Relaxed structures: Ga6As5Sb

In Ga6As5Sb, one As atom in 20 (site 2 of 3) was replaced by Si or Sn. All runs used one cell of 48 atoms, in which the atoms and the lattice relaxed.

Si substituting for As (site 2 of 3) in Ga6As5Sb (Pmm2), 1 in 20, relaxed in r2SCAN:
48
Lattice="-8.0924 -0.0007 -5.7423 8.0924 -0.0007 -5.7423 0 -12.2044 -0.0014" pbc="T T T"
Ga -0.009 -6.102 -11.302
As 0.01 -12.202 -10.061
As 0.003 -8.22 -10.052
As 0.008 -3.997 -10.049
Ga -2.019 -8.279 -8.645
Ga 2.023 -8.277 -8.636
Ga -2.018 -3.919 -8.644
Ga 2.023 -3.863 -8.612
Ga 2.023 -0.064 -8.606
Ga -2.019 -0.008 -8.646
As -2.014 -10.234 -7.183
As 2.023 -10.237 -7.195
As 6.06 -10.234 -7.183
Sb -2.011 -6.102 -7.186
Sb 2.023 -6.089 -7.202
Sb 6.057 -6.102 -7.186
As -2.019 -1.972 -7.17
Si 2.023 -1.974 -7.183
As 6.065 -1.972 -7.17
Ga -4.039 -10.214 -5.778
Ga 0.012 -10.214 -5.77
Ga 4.035 -10.214 -5.77
Ga -4.043 -2 -5.773
Ga 0.062 -1.999 -5.822
Ga 3.984 -1.999 -5.822
Ga -4.037 -6.101 -5.56
Ga 0.014 -6.094 -5.549
Ga 4.032 -6.094 -5.549
As -4.056 -12.201 -4.319
As -4.049 -8.219 -4.31
As 0 -8.217 -4.305
As 4.046 -8.217 -4.305
As -4.054 -3.996 -4.307
As -0.009 -3.976 -4.307
As 4.056 -3.976 -4.307
As -0.009 -0.012 -4.318
As 4.055 -0.012 -4.318
Ga -2.027 -8.278 -2.902
Ga 2.023 -8.279 -2.898
Ga -2.028 -3.918 -2.902
Ga 2.023 -3.924 -2.912
Ga -2.027 -0.007 -2.904
Ga 2.023 -0.003 -2.914
As 2.023 -10.237 -1.44
Sb 2.023 -6.099 -1.441
As 2.023 -1.973 -1.439
Ga -0.007 -10.214 -0.036
Ga -0.004 -1.999 -0.031

Si substituting for As (site 2 of 3) in Ga6As5Sb (Pmm2), 1 in 20, relaxed in PBEsol:
48
Lattice="-8.076 -0.0007 -5.7285 8.076 -0.0007 -5.7285 0 -12.187 -0.0014" pbc="T T T"
Ga -0.01 -6.093 -11.276
As 0.011 -12.184 -10.036
As 0.004 -8.208 -10.029
As 0.01 -3.992 -10.024
Ga -2.015 -8.267 -8.624
Ga 2.019 -8.264 -8.614
Ga -2.013 -3.912 -8.622
Ga 2.019 -3.856 -8.591
Ga 2.019 -0.064 -8.586
Ga -2.014 -0.008 -8.626
As -2.009 -10.22 -7.165
As 2.019 -10.225 -7.178
As 6.047 -10.22 -7.165
Sb -2.005 -6.093 -7.172
Sb 2.019 -6.078 -7.189
Si 2.019 -1.969 -7.164
As -2.014 -1.969 -7.15
As 6.052 -1.969 -7.15
Ga -4.03 -10.2 -5.764
Ga 0.013 -10.199 -5.755
Ga 4.025 -10.199 -5.755
Ga -4.035 -1.998 -5.758
Ga 0.062 -1.996 -5.806
Ga 3.976 -1.996 -5.806
Ga -4.028 -6.093 -5.547
Ga 0.015 -6.085 -5.535
Ga 4.023 -6.085 -5.535
As -4.049 -12.184 -4.307
As -4.042 -8.207 -4.301
As 0.001 -8.205 -4.295
As 4.037 -8.205 -4.295
As -4.048 -3.991 -4.296
As -0.011 -3.969 -4.298
As 4.049 -3.969 -4.298
As -0.01 -0.013 -4.308
As 4.048 -0.013 -4.308
Ga -2.023 -8.267 -2.896
Ga 2.019 -8.267 -2.89
Ga -2.025 -3.912 -2.893
Ga 2.019 -3.918 -2.906
Ga -2.024 -0.008 -2.897
Ga 2.019 -0.004 -2.908
As 2.019 -10.224 -1.436
Sb -2.033 -6.092 -1.444
Sb 2.019 -6.089 -1.441
As 2.019 -1.969 -1.435
Ga -0.008 -10.199 -0.036
Ga -0.003 -1.997 -0.03

Sn substituting for As (site 2 of 3) in Ga6As5Sb (Pmm2), 1 in 20, relaxed in r2SCAN:
48
Lattice="-8.1224 -0.0006 -5.7898 8.1224 -0.0006 -5.7898 0 -12.2112 -0.0012" pbc="T T T"
Ga -0.022 -6.125 -11.434
As -0.017 -12.188 -10.18
As -0.022 -4.021 -10.172
As 0.011 -8.226 -10.146
Ga 2.031 -12.163 -8.805
Ga 2.031 -3.982 -8.818
Ga -2.01 -12.195 -8.69
Ga -2.014 -8.283 -8.739
Ga 2.031 -8.279 -8.714
Ga -2.002 -3.942 -8.682
As -2.004 -10.214 -7.241
As 2.031 -10.233 -7.244
As 6.066 -10.214 -7.241
Sb -1.995 -6.129 -7.244
Sb 2.031 -6.101 -7.242
Sb 6.056 -6.129 -7.244
As -2.052 -1.971 -7.23
Sn 2.031 -1.981 -7.217
Ga -4.044 -10.203 -5.852
Ga 0.008 -10.213 -5.81
Ga 4.053 -10.213 -5.81
Ga -4.072 -2.001 -5.833
Ga -0.072 -2 -5.753
Ga 4.133 -2 -5.753
Ga -4.039 -6.125 -5.644
Ga 0.01 -6.1 -5.588
Ga 4.051 -6.1 -5.588
As -4.045 -12.188 -4.39
As -4.073 -8.225 -4.356
As -4.039 -4.02 -4.383
As -0.033 -12.195 -4.315
As 4.095 -12.195 -4.315
As 0.006 -8.222 -4.331
As 4.055 -8.222 -4.331
As -0.036 -4.001 -4.296
As 4.097 -4.001 -4.296
Ga -2.051 -12.194 -2.9
Ga -2.047 -8.283 -2.95
Ga 2.031 -8.283 -2.921
Ga -2.059 -3.942 -2.893
Ga 2.031 -3.931 -2.93
Ga 2.031 0 -2.932
As 2.031 -10.24 -1.454
Sb 2.031 -6.106 -1.453
As 2.031 -1.975 -1.456
As -2.009 -1.971 -1.44
Ga -0.017 -10.203 -0.062
Ga 0.01 -2.001 -0.044

Sn substituting for As (site 2 of 3) in Ga6As5Sb (Pmm2), 1 in 20, relaxed in PBEsol:
48
Lattice="-8.1036 -0.0006 -5.777 8.1036 -0.0006 -5.777 0 -12.1894 -0.0013" pbc="T T T"
Ga -0.024 -6.115 -11.41
As -0.018 -12.167 -10.157
As -0.023 -4.015 -10.151
As 0.015 -8.212 -10.125
Ga 2.026 -12.143 -8.788
Ga 2.026 -3.972 -8.801
Ga -2.004 -12.172 -8.669
Ga -2.008 -8.269 -8.724
Ga 2.026 -8.264 -8.69
Ga -1.996 -3.936 -8.66
As -1.998 -10.194 -7.224
As 2.026 -10.22 -7.228
As 6.05 -10.194 -7.224
Sb -1.987 -6.121 -7.232
Sb 2.026 -6.086 -7.229
Sb 6.039 -6.121 -7.232
As -2.046 -1.966 -7.213
Sn 2.026 -1.976 -7.199
Ga -4.034 -10.185 -5.84
Ga 0.01 -10.194 -5.797
Ga 4.042 -10.194 -5.797
Ga -4.062 -1.998 -5.82
Ga -0.074 -1.997 -5.74
Ga 4.126 -1.997 -5.74
Ga -4.028 -6.115 -5.633
Ga 0.012 -6.088 -5.574
Ga 4.04 -6.088 -5.574
As -4.034 -12.166 -4.38
As -4.028 -4.014 -4.374
As -0.034 -12.174 -4.306
As 4.086 -12.174 -4.306
As -4.066 -8.211 -4.348
As 0.008 -8.207 -4.322
As 4.044 -8.207 -4.322
As -0.038 -3.993 -4.286
As 4.09 -3.993 -4.286
Ga -2.048 -12.171 -2.892
Ga -2.043 -8.269 -2.947
Ga 2.026 -8.269 -2.911
Ga -2.056 -3.935 -2.883
Ga 2.026 -3.922 -2.925
Ga 2.026 -0.001 -2.928
Sb 2.026 -6.093 -1.452
As 2.026 -1.97 -1.451
As 2.026 -10.225 -1.449
As -2.005 -1.965 -1.436
Ga -0.017 -10.184 -0.062
Ga 0.01 -1.998 -0.043
